Relaxed structures: Cu7Si

In Cu7Si, one Si atom in 4 was replaced by Ga, Ge or As. All runs used one cell of 32 atoms, in which the atoms and the lattice relaxed.

Cu7Si (Fm-3m), relaxed in r2SCAN:
{"group": "Fm-3m", "cell": {"a": 7.167}, "sites": [["Cu", "4a", 0, 0, 0], ["Cu", "24d", 0, 0.25, 0.25], ["Si", "4b", 0, 0, 0.5]]}

Cu7Si (Fm-3m), relaxed in PBEsol:
{"group": "Fm-3m", "cell": {"a": 7.145}, "sites": [["Cu", "4a", 0, 0, 0], ["Cu", "24d", 0, 0.25, 0.25], ["Si", "4b", 0, 0, 0.5]]}

Cu7Si (Fm-3m), relaxed in HSEsol:
{"group": "Fm-3m", "cell": {"a": 7.166}, "sites": [["Cu", "4a", 0, 0, 0], ["Cu", "24d", 0, 0.25, 0.25], ["Si", "4b", 0, 0, 0.5]]}

Cu7Si (Fm-3m), relaxed in HSE06:
{"group": "Fm-3m", "cell": {"a": 7.256}, "sites": [["Cu", "4a", 0, 0, 0], ["Cu", "24d", 0, 0.25, 0.25], ["Si", "4b", 0, 0, 0.5]]}

Ga substituting for Si in Cu7Si (Fm-3m), 1 in 4, relaxed in r2SCAN:
{"group": "Pm-3m", "cell": {"a": 7.183}, "sites": [["Cu", "1a", 0, 0, 0], ["Cu", "3c", 0, 0.5, 0.5], ["Cu", "12i", 0, 0.2495, 0.2495], ["Cu", "12j", 0.2471, 0.2471, 0.5], ["Ga", "1b", 0.5, 0.5, 0.5], ["Si", "3d", 0, 0, 0.5]]}

Ga substituting for Si in Cu7Si (Fm-3m), 1 in 4, relaxed in PBEsol:
{"group": "Pm-3m", "cell": {"a": 7.16}, "sites": [["Cu", "1a", 0, 0, 0], ["Cu", "3c", 0, 0.5, 0.5], ["Cu", "12i", 0, 0.2496, 0.2496], ["Cu", "12j", 0.2473, 0.2473, 0.5], ["Ga", "1b", 0.5, 0.5, 0.5], ["Si", "3d", 0, 0, 0.5]]}

Ga substituting for Si in Cu7Si (Fm-3m), 1 in 4, relaxed in HSEsol:
{"group": "Pm-3m", "cell": {"a": 7.181}, "sites": [["Cu", "1a", 0, 0, 0], ["Cu", "3c", 0, 0.5, 0.5], ["Cu", "12i", 0, 0.2496, 0.2496], ["Cu", "12j", 0.2472, 0.2472, 0.5], ["Ga", "1b", 0.5, 0.5, 0.5], ["Si", "3d", 0, 0, 0.5]]}

Ga substituting for Si in Cu7Si (Fm-3m), 1 in 4, relaxed in HSE06:
{"group": "Pm-3m", "cell": {"a": 7.274}, "sites": [["Cu", "1a", 0, 0, 0], ["Cu", "3c", 0, 0.5, 0.5], ["Cu", "12i", 0, 0.2495, 0.2495], ["Cu", "12j", 0.247, 0.247, 0.5], ["Ga", "1b", 0.5, 0.5, 0.5], ["Si", "3d", 0, 0, 0.5]]}

Ge substituting for Si in Cu7Si (Fm-3m), 1 in 4, relaxed in r2SCAN:
{"group": "Pm-3m", "cell": {"a": 7.185}, "sites": [["Cu", "1a", 0, 0, 0], ["Cu", "3c", 0, 0.5, 0.5], ["Cu", "12i", 0, 0.2495, 0.2495], ["Cu", "12j", 0.2468, 0.2468, 0.5], ["Ge", "1b", 0.5, 0.5, 0.5], ["Si", "3d", 0, 0, 0.5]]}

Ge substituting for Si in Cu7Si (Fm-3m), 1 in 4, relaxed in PBEsol:
{"group": "Pm-3m", "cell": {"a": 7.163}, "sites": [["Cu", "1a", 0, 0, 0], ["Cu", "3c", 0, 0.5, 0.5], ["Cu", "12i", 0, 0.2495, 0.2495], ["Cu", "12j", 0.2471, 0.2471, 0.5], ["Ge", "1b", 0.5, 0.5, 0.5], ["Si", "3d", 0, 0, 0.5]]}

Ge substituting for Si in Cu7Si (Fm-3m), 1 in 4, relaxed in HSEsol:
{"group": "Pm-3m", "cell": {"a": 7.182}, "sites": [["Cu", "1a", 0, 0, 0], ["Cu", "3c", 0, 0.5, 0.5], ["Cu", "12i", 0, 0.2495, 0.2495], ["Cu", "12j", 0.2473, 0.2473, 0.5], ["Ge", "1b", 0.5, 0.5, 0.5], ["Si", "3d", 0, 0, 0.5]]}

Ge substituting for Si in Cu7Si (Fm-3m), 1 in 4, relaxed in HSE06:
{"group": "Pm-3m", "cell": {"a": 7.274}, "sites": [["Cu", "1a", 0, 0, 0], ["Cu", "3c", 0, 0.5, 0.5], ["Cu", "12i", 0, 0.2495, 0.2495], ["Cu", "12j", 0.247, 0.247, 0.5], ["Ge", "1b", 0.5, 0.5, 0.5], ["Si", "3d", 0, 0, 0.5]]}

As substituting for Si in Cu7Si (Fm-3m), 1 in 4, relaxed in r2SCAN:
{"group": "Pm-3m", "cell": {"a": 7.194}, "sites": [["As", "1b", 0.5, 0.5, 0.5], ["Cu", "1a", 0, 0, 0], ["Cu", "3c", 0, 0.5, 0.5], ["Cu", "12i", 0, 0.2494, 0.2494], ["Cu", "12j", 0.2454, 0.2454, 0.5], ["Si", "3d", 0, 0, 0.5]]}

As substituting for Si in Cu7Si (Fm-3m), 1 in 4, relaxed in PBEsol:
{"group": "Pm-3m", "cell": {"a": 7.17}, "sites": [["As", "1b", 0.5, 0.5, 0.5], ["Cu", "1a", 0, 0, 0], ["Cu", "3c", 0, 0.5, 0.5], ["Cu", "12i", 0, 0.2495, 0.2495], ["Cu", "12j", 0.2459, 0.2459, 0.5], ["Si", "3d", 0, 0, 0.5]]}

As substituting for Si in Cu7Si (Fm-3m), 1 in 4, relaxed in HSEsol:
{"group": "Pm-3m", "cell": {"a": 7.188}, "sites": [["As", "1b", 0.5, 0.5, 0.5], ["Cu", "1a", 0, 0, 0], ["Cu", "3c", 0, 0.5, 0.5], ["Cu", "12i", 0, 0.2496, 0.2496], ["Cu", "12j", 0.2462, 0.2462, 0.5], ["Si", "3d", 0, 0, 0.5]]}

As substituting for Si in Cu7Si (Fm-3m), 1 in 4, relaxed in HSE06:
{"group": "Pm-3m", "cell": {"a": 7.281}, "sites": [["As", "1b", 0.5, 0.5, 0.5], ["Cu", "1a", 0, 0, 0], ["Cu", "3c", 0, 0.5, 0.5], ["Cu", "12i", 0, 0.2495, 0.2495], ["Cu", "12j", 0.2458, 0.2458, 0.5], ["Si", "3d", 0, 0, 0.5]]}
